Relaxed structures: HfMn4Ga

One point defect at a time was put into HfMn4Ga: Hf vacancy; Ga-on-Hf antisite; C interstitial. The perfect cell has 24 atoms. Its lattice was held, and the atoms relaxed.

HfMn4Ga (F-43m), spin-polarized, relaxed in r2SCAN+rVV10:
{"group": "F-43m", "cell": {"a": 6.916}, "sites": [["Ga", "4d", 0.25, 0.25, 0.75], ["Hf", "4a", 0, 0, 0], ["Mn", "16e", 0.1253, 0.1253, 0.3747]]}

A neutral Hf vacancy in HfMn4Ga (F-43m), 24-atom cell, spin-polarized, relaxed in PBEsol:
{"group": "P-43m", "cell": {"a": 6.71}, "sites": [["Ga", "4e", 0.2375, 0.2375, 0.7625], ["Hf", "3c", 0, 0.5, 0.5], ["Mn", "4e", 0.378, 0.378, 0.378], ["Mn", "12i", 0.1224, 0.1224, 0.3708]]}

A neutral Hf vacancy in HfMn4Ga (F-43m), 24-atom cell, spin-polarized, relaxed in r2SCAN+rVV10:
{"group": "P-43m", "cell": {"a": 6.916}, "sites": [["Ga", "4e", 0.2448, 0.2448, 0.7552], ["Hf", "3c", 0, 0.5, 0.5], ["Mn", "4e", 0.3709, 0.3709, 0.3709], ["Mn", "12i", 0.1214, 0.1214, 0.3721]]}

A neutral Ga-on-Hf antisite in HfMn4Ga (F-43m), 24-atom cell, spin-polarized, relaxed in PBEsol:
{"group": "P-43m", "cell": {"a": 6.71}, "sites": [["Ga", "1a", 0, 0, 0], ["Ga", "4e", 0.2518, 0.2518, 0.7482], ["Hf", "3c", 0, 0.5, 0.5], ["Mn", "4e", 0.3771, 0.3771, 0.3771], ["Mn", "12i", 0.1201, 0.1201, 0.3687]]}

A neutral Ga-on-Hf antisite in HfMn4Ga (F-43m), 24-atom cell, spin-polarized, relaxed in r2SCAN+rVV10 (doubtful):
{"group": "P-43m", "cell": {"a": 6.916}, "sites": [["Ga", "1a", 0, 0, 0], ["Ga", "4e", 0.2534, 0.2534, 0.7466], ["Hf", "3c", 0, 0.5, 0.5], ["Mn", "4e", 0.3707, 0.3707, 0.3707], ["Mn", "12i", 0.1201, 0.1201, 0.3686]]}

A neutral C interstitial in HfMn4Ga (F-43m), 24-atom cell, spin-polarized, relaxed in PBEsol:
{"group": "R3m", "cell": {"a": 9.489, "c": 11.622}, "sites": [["C", "3a", 0, 0, 0.3705], ["Ga", "3a", 0, 0, 0.2041], ["Ga", "9b", 0.0024, 0.5012, 0.2481], ["Hf", "3a", 0, 0, 0.9815], ["Hf", "9b", 0.0208, 0.5104, 0.0001], ["Mn", "3a", 0, 0, 0.6261], ["Mn", "9b", 0.0082, 0.5041, 0.6149], ["Mn", "9b", 0.0862, 0.1724, 0.784], ["Mn", "9b", 0.1775, 0.0887, 0.4744], ["Mn", "18c", 0.0829, 0.4156, 0.7839]]}

A neutral C interstitial in HfMn4Ga (F-43m), 24-atom cell, spin-polarized, relaxed in r2SCAN+rVV10 (doubtful):
{"group": "R3m", "cell": {"a": 9.78, "c": 11.978}, "sites": [["C", "3a", 0, 0, 0.375], ["Ga", "3a", 0, 0, 0.204], ["Ga", "9b", 0.1675, 0.3351, 0.5798], ["Hf", "3a", 0, 0, 0.979], ["Hf", "9b", 0.0225, 0.5112, 0.0015], ["Mn", "3a", 0, 0, 0.6275], ["Mn", "9b", 0.0883, 0.1766, 0.7781], ["Mn", "9b", 0.168, 0.336, 0.9522], ["Mn", "9b", 0.1788, 0.0894, 0.4747], ["Mn", "18c", 0.0015, 0.2484, 0.1176]]}
